Relaxed structures: TiCr2

In TiCr2, one Ti atom in 8 was replaced by Co or Ga. All runs used one cell of 24 atoms, in which the atoms and the lattice relaxed.

Co substituting for Ti in TiCr2 (Fd-3m), 1 in 8, spin-polarized, relaxed in r2SCAN:
{"group": "P-43m", "cell": {"a": 6.792}, "sites": [["Co", "1b", 0.5, 0.5, 0.5], ["Cr", "4e", 0.1264, 0.1264, 0.8736], ["Cr", "12i", 0.1265, 0.3763, 0.6237], ["Ti", "3d", 0, 0, 0.5], ["Ti", "4e", 0.2509, 0.2509, 0.2509]]}

Co substituting for Ti in TiCr2 (Fd-3m), 1 in 8, spin-polarized, relaxed in PBEsol:
{"group": "P-43m", "cell": {"a": 6.744}, "sites": [["Co", "1b", 0.5, 0.5, 0.5], ["Cr", "4e", 0.1264, 0.1264, 0.8736], ["Cr", "12i", 0.1265, 0.3762, 0.6238], ["Ti", "3d", 0, 0, 0.5], ["Ti", "4e", 0.251, 0.251, 0.251]]}

Co substituting for Ti in TiCr2 (Fd-3m), 1 in 8, spin-polarized, relaxed in r2SCAN+rVV10:
{"group": "P-43m", "cell": {"a": 6.775}, "sites": [["Co", "1b", 0.5, 0.5, 0.5], ["Cr", "4e", 0.1264, 0.1264, 0.8736], ["Cr", "12i", 0.1265, 0.3763, 0.6237], ["Ti", "3d", 0, 0, 0.5], ["Ti", "4e", 0.2509, 0.2509, 0.2509]]}

Ga substituting for Ti in TiCr2 (Fd-3m), 1 in 8, relaxed in r2SCAN:
{"group": "P-43m", "cell": {"a": 6.807}, "sites": [["Cr", "4e", 0.1262, 0.1262, 0.8738], ["Cr", "12i", 0.1255, 0.3757, 0.6243], ["Ga", "1b", 0.5, 0.5, 0.5], ["Ti", "3d", 0, 0, 0.5], ["Ti", "4e", 0.25, 0.25, 0.25]]}

Ga substituting for Ti in TiCr2 (Fd-3m), 1 in 8, relaxed in PBEsol:
{"group": "P-43m", "cell": {"a": 6.764}, "sites": [["Cr", "4e", 0.126, 0.126, 0.874], ["Cr", "12i", 0.1255, 0.3757, 0.6243], ["Ga", "1b", 0.5, 0.5, 0.5], ["Ti", "3d", 0, 0, 0.5], ["Ti", "4e", 0.2498, 0.2498, 0.2498]]}

Ga substituting for Ti in TiCr2 (Fd-3m), 1 in 8, relaxed in r2SCAN+rVV10:
{"group": "P-43m", "cell": {"a": 6.79}, "sites": [["Cr", "4e", 0.1261, 0.1261, 0.8739], ["Cr", "12i", 0.1255, 0.3757, 0.6243], ["Ga", "1b", 0.5, 0.5, 0.5], ["Ti", "3d", 0, 0, 0.5], ["Ti", "4e", 0.2501, 0.2501, 0.2501]]}

Ga substituting for Ti in TiCr2 (Fd-3m), 1 in 8, relaxed in HSE06:
{"group": "P-43m", "cell": {"a": 6.765}, "sites": [["Cr", "4e", 0.1266, 0.1266, 0.8734], ["Cr", "12i", 0.1249, 0.3755, 0.6245], ["Ga", "1b", 0.5, 0.5, 0.5], ["Ti", "3d", 0, 0, 0.5], ["Ti", "4e", 0.25, 0.25, 0.25]]}
